Relaxed structures: In3S4

In In3S4, a fraction x of the S atoms was replaced by Se. Every composition used one cell of 14 atoms with 8 of these sites, and the atoms and the lattice relaxed.

In3S4 (Fd-3m), relaxed in rMS-RPBEl (VASP):
{"group": "Fd-3m", "origin": 2, "cell": {"a": 11.17}, "sites": [["In", "8a", 0.125, 0.125, 0.125], ["In", "16d", 0, 0, 0.5], ["S", "32e", 0.0095, 0.0095, 0.7405]]}

In6Se3S5 (Cm), relaxed in PBEsol (our DFT code):
{"group": "Cm", "cell": {"a": 13.312, "b": 8.106, "c": 7.825, "beta": 124.51}, "sites": [["In", "2a", 0.0261, 0.5, 0.5158], ["In", "2a", 0.122, 0, 0.3665], ["In", "2a", 0.1228, 0, 0.869], ["In", "2a", 0.2226, 0.5, 0.2571], ["In", "4b", 0.3761, 0.2557, 0.8743], ["S", "2a", 0.3818, 0.5, 0.6542], ["S", "4b", 0.1153, 0.221, 0.1109], ["S", "4b", 0.1362, 0.2238, 0.6311], ["Se", "2a", 0.3703, 0.5, 0.1151], ["Se", "2a", 0.3744, 0, 0.1042], ["Se", "2a", 0.3746, 0, 0.6353]]}

In3Se2S2 (Imma), relaxed in PBEsol (our DFT code):
{"group": "Imma", "cell": {"a": 7.916, "b": 8.133, "c": 11.023}, "sites": [["In", "4a", 0, 0, 0], ["In", "4d", 0.25, 0.25, 0.75], ["In", "4e", 0, 0.25, 0.3465], ["S", "8h", 0, 0.0287, 0.7608], ["Se", "8i", 0.2364, 0.25, 0.0005]]}

In3Se2S2 (Imma), relaxed in rMS-RPBEl (VASP):
{"group": "Imma", "cell": {"a": 8.036, "b": 8.193, "c": 11.324}, "sites": [["In", "4a", 0, 0, 0], ["In", "4d", 0.25, 0.25, 0.75], ["In", "4e", 0, 0.25, 0.3496], ["S", "8h", 0, 0.0268, 0.7633], ["Se", "8i", 0.2361, 0.25, 0.9974]]}

In3Se2S2 (Imma), relaxed in HSE06 (our DFT code):
{"group": "Imma", "cell": {"a": 7.942, "b": 8.214, "c": 11.03}, "sites": [["In", "4a", 0, 0, 0], ["In", "4d", 0.25, 0.25, 0.75], ["In", "4e", 0, 0.25, 0.3447], ["S", "8h", 0, 0.0302, 0.7609], ["Se", "8i", 0.2351, 0.25, 0.0011]]}

In3Se3S (R-3m), relaxed in PBEsol (our DFT code):
{"group": "R-3m", "cell": {"a": 8.023, "c": 19.821}, "sites": [["In", "3b", 0, 0, 0.5], ["In", "6c", 0, 0, 0.1361], ["In", "9e", 0, 0.5, 0], ["S", "6c", 0, 0, 0.2644], ["Se", "18h", 0.0185, 0.5093, 0.2518]]}

In3Se4 (Fd-3m), relaxed in PBEsol (our DFT code):
{"group": "Fd-3m", "origin": 2, "cell": {"a": 11.515}, "sites": [["In", "8a", 0.125, 0.125, 0.125], ["In", "16d", 0, 0, 0.5], ["Se", "32e", 0.0087, 0.0087, 0.7413]]}

In3Se4 (Fd-3m), relaxed in rMS-RPBEl (VASP):
{"group": "Fd-3m", "origin": 2, "cell": {"a": 11.689}, "sites": [["In", "8a", 0.125, 0.125, 0.125], ["In", "16d", 0, 0, 0.5], ["Se", "32e", 0.0092, 0.0092, 0.7408]]}

In3Se4 (Fd-3m), relaxed in HSE06 (our DFT code):
{"group": "Fd-3m", "origin": 2, "cell": {"a": 11.577}, "sites": [["In", "8a", 0.125, 0.125, 0.125], ["In", "16d", 0, 0, 0.5], ["Se", "32e", 0.0089, 0.0089, 0.7411]]}

In3Se4 (Fd-3m), relaxed in LDA (CP2K):
{"group": "Fd-3m", "origin": 2, "cell": {"a": 11.436}, "sites": [["In", "8a", 0.125, 0.125, 0.125], ["In", "16d", 0, 0, 0.5], ["Se", "32e", 0.0087, 0.0087, 0.7413]]}
